Relaxed structures: Ag2NiSn

In Ag2NiSn, every Ni atom was replaced by Pd or Au. Each began in the structure of Ag2NiSn, and the atoms and the lattice relaxed within its symmetry.

Ag2PdSn (Pmmn), relaxed in PBEsol (VASP):
{"group": "Pmmn", "origin": 2, "cell": {"a": 4.675, "b": 5.64, "c": 5.207}, "sites": [["Ag", "4e", 0.25, 0.5011, 0.148], ["Pd", "2b", 0.25, 0.75, 0.6454], ["Sn", "2a", 0.25, 0.25, 0.6455]]}

Ag2PdSn (Pmmn), held on the lattice of Ag2NiSn, relaxed in PBEsol (VASP):
{"group": "Pmmn", "origin": 2, "cell": {"a": 4.545, "b": 5.504, "c": 5.161}, "sites": [["Ag", "4e", 0.25, 0.5009, 0.1483], ["Pd", "2b", 0.25, 0.75, 0.645], ["Sn", "2a", 0.25, 0.25, 0.6477]]}
